Relaxed structures: Fe3CoNi

Hydrostatic pressure was applied to Fe3CoNi. The atoms and the lattice relaxed at each pressure.

Fe3CoNi (R3m), at 1.5 GPa, spin-polarized, relaxed in PBEsol (VASP):
{"group": "R3m", "cell": {"a": 2.447, "c": 30.44}, "sites": [["Co", "3a", 0, 0, 0.5996], ["Fe", "3a", 0, 0, 0.2011], ["Fe", "3a", 0, 0, 0.7998], ["Fe", "3a", 0, 0, 0.9997], ["Ni", "3a", 0, 0, 0.3998]]}
